Computed properties of Pd2Na (P63/mmc)

This crystal was modelled from Pd2Cd (P63/mmc; itself made from Cu2Cd by substitution) by replacing Cd by Na.

Quantum ESPRESSO relaxed the cell in PBE, with GBRV 1.5 ultrasoft PBE pseudopotentials, cutoffs of 45 Ry for the orbitals and 360 Ry for the density, and Gaussian smearing of 0.1 eV. A copy was also relaxed with the machine-learned potential PET-MAD-S 1.6.

Computing times, on virtual CPUs of a shared server
Method | k-points | One run
PBE (Quantum ESPRESSO) | 7×7×2 | 3.3 min on 16 CPUs
PET-MAD-S 1.6 | n/a | under 1 s on 1 CPU
One run is the wall time to compute the 24-atom cell from scratch, at fixed geometry with those k-points, plus any analysis of its bands, orbitals and charges, which differs between methods.

The density of states is a broadened average over interpolated bands, and can be 20% or more from the value at the Fermi level itself.

The crystal is hexagonal (P63/mmc). Its primitive cell in POSCAR format:
Pd2Na
1.0
5.3806 0 0
-2.6903 4.6597 0
0 0 17.5858
Pd Na
16 8
Direct
0.835 0.6701 0.75
0.165 0.3299 0.25
0.165 0.835 0.25
0.6667 0.3333 0.876
0.5 0 0.5
0.6667 0.3333 0.624
0.3299 0.165 0.75
0 0.5 0.5
0.5 0.5 0.5
0.835 0.165 0.75
0.3333 0.6667 0.376
0.6701 0.835 0.25
0 0.5 0
0.5 0.5 0
0.3333 0.6667 0.124
0.5 0 0
0.3333 0.6667 0.8441
0 0 0.5918
0.6667 0.3333 0.1559
0 0 0.4082
0 0 0.9082
0 0 0.0918
0.3333 0.6667 0.6559
0.6667 0.3333 0.3441

Property | PBE | PET-MAD-S 1.6
Formation energy (eV/atom) | −0.146 | −0.153
Volume per atom (Å³) | 18.37 | 17.75
Bulk modulus (GPa) | n/a | 85
Density of states within 0.4 eV of E_F (states/eV per atom) | 0.63 | n/a

It has no band gap in PBE, and the states at the Fermi level are mainly Pd d.

At 0 K, PET-MAD-S 1.6 finds no imaginary vibration at the zone centre.